Relaxed structures: TiO2

Films of TiO2 with (100) faces were cut to different thicknesses. Each has the bulk's composition, and bare surfaces. The in-plane lattice was held at the bulk's, and all atoms relaxed.

The (100) surface of TiO2 (P42/mnm), 4.6 Å film, relaxed in PBE (Quantum ESPRESSO):
6
Lattice="4.646 0 0 0 2.9652 0 0 0 17.1354" pbc="T T F"
O 3.095 0 6.497
Ti 2.572 1.483 7.463
O 1.303 0 8.198
O 3.626 1.483 8.938
Ti 0.249 0 9.673
O 0.772 1.483 10.639
